Relaxed structures: ZrS2

A uniaxial stress strained ZrS2 along [100]. Positive strain is tensile. The atoms and the rest of the lattice relaxed, so that the only stress is the imposed one.

ZrS2 (Pca21), -1.5% uniaxial strain along [100], relaxed in PBEsol:
{"group": "Pca2_1", "cell": {"a": 6.28, "b": 6.049, "c": 6.114}, "sites": [["S", "4a", 0.1139, 0.9144, 0.127], ["S", "4a", 0.2475, 0.429, 0.9907], ["Zr", "4a", 0.0616, 0.718, 0.7384]]}

ZrS2 (Pca21), -1.5% uniaxial strain along [100], relaxed in r2SCAN:
{"group": "Pca2_1", "cell": {"a": 6.335, "b": 6.139, "c": 6.204}, "sites": [["S", "4a", 0.1171, 0.9154, 0.1254], ["S", "4a", 0.2474, 0.4353, 0.9906], ["Zr", "4a", 0.059, 0.7205, 0.74]]}

ZrS2 (Pca21), -0.75% uniaxial strain along [100], relaxed in PBEsol:
{"group": "Pca2_1", "cell": {"a": 6.328, "b": 6.031, "c": 6.099}, "sites": [["S", "4a", 0.1144, 0.9138, 0.1279], ["S", "4a", 0.248, 0.4288, 0.9902], ["Zr", "4a", 0.0611, 0.718, 0.7379]]}

ZrS2 (Pca21), -0.75% uniaxial strain along [100], relaxed in r2SCAN:
{"group": "Pca2_1", "cell": {"a": 6.383, "b": 6.122, "c": 6.192}, "sites": [["S", "4a", 0.1176, 0.9152, 0.1261], ["S", "4a", 0.2481, 0.4353, 0.9902], ["Zr", "4a", 0.0587, 0.7205, 0.7397]]}

ZrS2 (Pca21), +0.75% uniaxial strain along [100], relaxed in PBEsol:
{"group": "Pca2_1", "cell": {"a": 6.424, "b": 5.997, "c": 6.069}, "sites": [["S", "4a", 0.1154, 0.9128, 0.1296], ["S", "4a", 0.2491, 0.4284, 0.9892], ["Zr", "4a", 0.0603, 0.718, 0.7371]]}

ZrS2 (Pca21), +0.75% uniaxial strain along [100], relaxed in r2SCAN:
{"group": "Pca2_1", "cell": {"a": 6.48, "b": 6.088, "c": 6.167}, "sites": [["S", "4a", 0.1187, 0.9149, 0.1272], ["S", "4a", 0.2496, 0.4353, 0.9895], ["Zr", "4a", 0.0582, 0.7206, 0.7393]]}

ZrS2 (Pca21), +1.5% uniaxial strain along [100], relaxed in PBEsol:
{"group": "Pca2_1", "cell": {"a": 6.472, "b": 5.98, "c": 6.054}, "sites": [["S", "4a", 0.1159, 0.9123, 0.1304], ["S", "4a", 0.2496, 0.4282, 0.9888], ["Zr", "4a", 0.0599, 0.7179, 0.7368]]}

ZrS2 (Pca21), +1.5% uniaxial strain along [100], relaxed in r2SCAN:
{"group": "Pca2_1", "cell": {"a": 6.528, "b": 6.072, "c": 6.154}, "sites": [["S", "4a", 0.1192, 0.9148, 0.1277], ["S", "4a", 0.2496, 0.4354, 0.4892], ["Zr", "4a", 0.058, 0.7206, 0.7391]]}

ZrS2 (Pca21), +1.5% uniaxial strain along [100], other dimensions held, relaxed in PBEsol:
{"group": "Pca2_1", "cell": {"a": 6.472, "b": 6.014, "c": 6.084}, "sites": [["S", "4a", 0.1173, 0.9137, 0.1286], ["S", "4a", 0.2498, 0.4301, 0.9898], ["Zr", "4a", 0.0599, 0.7185, 0.7376]]}

ZrS2 (Pca21), +1.5% uniaxial strain along [100], other dimensions held, relaxed in r2SCAN:
{"group": "Pca2_1", "cell": {"a": 6.528, "b": 6.105, "c": 6.179}, "sites": [["S", "4a", 0.1203, 0.9158, 0.1263], ["S", "4a", 0.2494, 0.4369, 0.49], ["Zr", "4a", 0.0582, 0.721, 0.7397]]}
